Relaxed structures from a DFT study of GaN (P63mc) with Ge on 2.08% of the N sites (9.2×10²⁰ cm⁻³); periodic array of neutral dopants, at the undoped r2SCAN lattice

They can include metastable forms, forms that only their symmetry keeps from distorting, and reference structures, such as a clean host or a free molecule. Many lattices were held, and may come from another functional.

A doped cell (48 Ga, 1 Ge and 47 N atoms, net moment 1 μB), relaxed in r2SCAN on the undoped crystal's lattice:
96
Lattice="0 0 10.3689 0 11.0292 0 -9.5516 5.5146 0" pbc="T T T"
Ga -4.765 4.589 0.007
Ga 0 7.366 0.007
Ga -4.787 10.104 0.007
Ge 0 1.838 1.904
N -3.184 7.353 1.941
N -6.368 12.867 1.941
N -4.755 4.583 1.958
N -1.621 4.677 1.951
N -6.283 7.338 1.951
N 0 7.377 1.958
N -1.647 10.044 1.951
N -4.797 10.098 1.958
N -7.93 10.191 1.951
N -3.269 12.852 1.951
N -7.904 15.559 1.951
Ga -3.162 3.664 2.587
Ga -4.719 6.409 2.598
Ga -1.599 6.495 2.598
Ga -6.39 9.178 2.587
Ga -3.234 9.154 2.598
Ga 0 9.217 2.587
Ga -4.833 11.924 2.598
Ga -7.952 12.01 2.598
Ga -6.318 14.668 2.598
Ga 0 3.945 2.718
Ga -7.727 6.299 2.718
Ga -1.825 11.814 2.718
N -3.182 3.675 4.539
N -4.758 6.426 4.549
N -1.594 6.453 4.549
N -6.37 9.19 4.539
N -3.2 9.18 4.549
N 0 9.193 4.539
N -4.794 11.94 4.549
N -7.958 11.968 4.549
N -6.352 14.694 4.549
N 0 3.746 4.641
N -7.9 6.399 4.641
N -1.652 11.914 4.641
Ga 0 1.838 5.122
Ga -4.772 4.593 5.194
Ga -1.626 4.625 5.209
Ga -6.325 7.368 5.209
Ga -3.184 7.353 5.205
Ga 0 7.358 5.194
Ga -7.926 10.14 5.209
Ga -4.78 10.108 5.194
Ga -1.6 10.066 5.209
Ga -6.368 12.867 5.205
Ga -3.226 12.882 5.209
Ga -7.951 15.581 5.209
N 0 1.838 7.096
N -4.777 4.596 7.145
N -1.624 4.616 7.139
N -6.334 7.371 7.139
N 0 7.352 7.145
N -7.927 10.13 7.139
N -4.775 10.111 7.145
N -1.593 10.072 7.139
N -3.217 12.885 7.139
N -7.958 15.587 7.139
N -3.184 7.353 7.151
N -6.368 12.867 7.151
Ga 0 3.71 7.683
Ga -7.931 6.417 7.683
Ga -1.621 11.932 7.683
Ga -6.36 3.672 7.792
Ga -3.189 3.679 7.799
Ga -4.768 6.429 7.792
Ga -1.591 6.443 7.792
Ga -6.363 9.194 7.799
Ga -3.192 9.187 7.792
Ga 0 9.185 7.799
Ga -4.784 11.943 7.792
Ga -7.96 11.958 7.792
N 0 3.74 9.607
N -7.904 6.402 9.607
N -1.647 11.916 9.607
N -6.356 3.674 9.736
N -3.172 3.669 9.749
N -4.767 6.425 9.736
N -1.588 6.446 9.736
N -6.38 9.184 9.749
N -3.196 9.188 9.736
N 0 9.205 9.749
N -4.784 11.939 9.736
N -7.963 11.96 9.736
Ga 0 1.838 10.04
Ga -7.948 4.612 10.359
Ga -1.572 4.598 10.359
Ga -6.376 7.334 10.359
Ga -3.184 7.353 10.364
Ga -7.98 10.112 10.359
Ga -1.604 10.127 10.359
Ga -3.175 12.849 10.359
Ga -6.368 12.867 10.364
